Ag2NiSiO4 (Pc)

The starting structure is that of Ag2ZnSiO4 (Pc), with Zn replaced by Ni.

Method
VASP relaxed the atoms and the lattice in PBE+U, with PBE PAW potentials (O, Si, Ni_pv, Ag), a 520 eV cutoff, Gaussian smearing of 0.05 eV, U = 6.2 eV on Ni d and 5×4×3 k-points along the computed cell's own vectors. r2SCAN was run once at that geometry, with no U, from the same starting spins. The spins are collinear and spin–orbit coupling is left out, so no moment has an orbital part. An atom's moment is the part within a sphere round it, so the atoms' moments needn't add up to the cell's. In a test, such moments on V to Ni lay typically 0.2 to 0.4 μB from measured ordered moments. In a test, a search of spin orders like the one below ended with antiparallel spins for three in four known antiferromagnets, and with parallel ones for seven in eight ferromagnets.

Computing times, on virtual CPUs of a shared server
Method | k-points | Work | Runs | Total CPU time
PBE+U (VASP) | 5×4×3 | 1 cell of 16 atoms, relaxed | 5 | 1.9 h
r2SCAN (VASP) | 5×4×3 | 1 cell of 16 atoms, fixed geometry | 1 | 43 min
A total includes any relaxation, mostly from another method's geometry, and further runs for band edges, spin states, other properties or references, whose cells and meshes can differ.

The PBE+U formation energy is against the pure elements, each relaxed by the same method but with no U on Ni. It includes the fitted corrections of Wang et al. (2021) that the Materials Project uses: −0.687 eV for each O and −2.541 eV for each Ni. In a test on known compounds, such values lay typically 0.05 eV per atom from measured enthalpies, and over 0.18 in one case of ten. It doesn't show whether the crystal is stable against other compounds.

Results
Net spin moment of the 16-atom cell: PBE+U gives 4.00 μB, r2SCAN gives 4.00 μB
Formation energy: PBE+U gives −1.581 eV/atom
Volume: PBE+U gives 13.31 Å³ per atom

In PBE+U the state given has parallel spins, and a gap at the computed k-points. Its spins started with sizes of 3 μB on Ni. The crystal was first relaxed from a start with parallel spins, and one other pattern of signs was then tried at that geometry. The first state is the one given. The other had antiparallel spins that cancel, and lay within 1 meV per atom of Ni of it, above or below. So small a difference leaves the true order open. The relaxation kept the symmetry of the atoms and their starting spins. Any distortions of under 0.02 Å were then averaged out.

Structure
The crystal is monoclinic (Pc). Its 16-atom cell in JSON:
{"lattice_angstrom": [[5.7527, 0.0, 0.0724], [0.0, 5.424, 0.0], [-5.5376, 0.0, 6.7535]], "species": ["O", "O", "O", "O", "O", "O", "O", "O", "Si", "Si", "Ni", "Ni", "Ag", "Ag", "Ag", "Ag"], "fractional": [[0.5714, 0.2848, 0.7928], [0.5714, 0.7152, 0.2928], [0.3009, 0.7951, 0.4503], [0.3009, 0.2049, 0.9503], [0.1519, 0.6054, 0.7228], [0.9908, 0.1526, 0.5579], [0.1519, 0.3946, 0.2228], [0.9908, 0.8474, 0.0579], [0.2546, 0.6874, 0.2554], [0.2546, 0.3126, 0.7554], [0.9935, 0.8057, 0.4864], [0.9935, 0.1943, 0.9864], [0.5536, 0.1953, 0.5223], [0.5536, 0.8047, 0.0223], [0.7603, 0.3145, 0.241], [0.7603, 0.6855, 0.741]]}

Spin moments in μB, in the same order of atoms:
PBE+U: 0.03 0.03 0.02 0.02 0.03 0.04 0.03 0.04 0.01 0.01 1.80 1.80 0.01 0.01 0.01 0.01
r2SCAN: 0.05 0.05 0.03 0.03 0.06 0.06 0.06 0.06 0.00 0.00 1.68 1.68 0.02 0.02 0.01 0.01